Relaxed structures: RuIrCo3

The amount of Cu in RuIrCo3 was varied, by putting it in place of one Ru atom in cells of 35 and 20 atoms. In each cell the atoms and the lattice relaxed.

Cu substituting for Ru in RuIrCo3 (Cm), 14.3% Cu, spin-polarized, relaxed in PBEsol:
35
Lattice="5.2892 -0.0007 5.3482 4.1781 6.4477 -0.0229 -3.0705 5.1598 5.3952" pbc="T T T"
Co 4.18 6.445 -0.004
Cu 1.893 1.288 1.111
Ru 1.882 3.867 1.114
Co 3.824 5.164 2.093
Co 3.804 7.742 2.087
Co 1.482 2.579 3.227
Co 5.652 3.868 3.208
Co 1.491 5.158 3.235
Co 5.657 6.447 3.206
Co 1.491 7.731 3.225
Ir 3.393 1.287 4.242
Ir 3.401 3.866 4.248
Ir 3.388 6.452 4.244
Ir 3.39 9.032 4.243
Ir -0.781 5.161 4.256
Co 5.285 2.588 5.37
Co 1.099 3.872 5.39
Co 5.283 5.172 5.353
Co 1.104 6.445 5.389
Co 5.285 7.737 5.366
Co 1.094 9.011 5.397
Ru 2.997 2.581 6.481
Ru 2.998 5.16 6.481
Ru 7.17 6.423 6.457
Ru 3.001 7.761 6.479
Ru 3 10.317 6.482
Co 4.923 3.886 7.482
Co 0.753 5.153 7.493
Co 4.921 6.449 7.461
Co 0.748 7.738 7.491
Co 4.924 9.007 7.488
Co 2.585 3.874 8.596
Co 2.593 6.45 8.61
Ir 4.504 7.735 9.608
Ir 4.51 10.316 9.617

Cu substituting for Ru in RuIrCo3 (Cm), 25% Cu, spin-polarized, relaxed in PBEsol:
20
Lattice="-4.1794 3.8632 0.0232 3.0723 0.0032 -5.39 -4.1829 -6.4425 0.0273" pbc="T T T"
Co -1.115 -1.258 -5.36
Co -1.111 1.291 -5.356
Co -1.108 -3.869 -5.346
Co -1.119 3.849 -5.347
Ru 0.782 0.005 -4.254
Ru -3.407 -3.867 -4.234
Ru -3.406 -1.286 -4.229
Cu -3.39 1.29 -4.233
Co -1.475 -2.58 -3.259
Co -5.648 -1.27 -3.203
Co -1.464 -0.031 -3.232
Co -1.469 2.585 -3.247
Co -3.815 -5.158 -2.114
Co -3.805 -2.588 -2.106
Co 0.369 -1.283 -2.148
Co -3.81 0.009 -2.119
Ir -1.893 -3.862 -1.103
Ir -6.076 -2.577 -1.069
Ir -1.9 -1.291 -1.114
Ir -1.894 1.288 -1.105
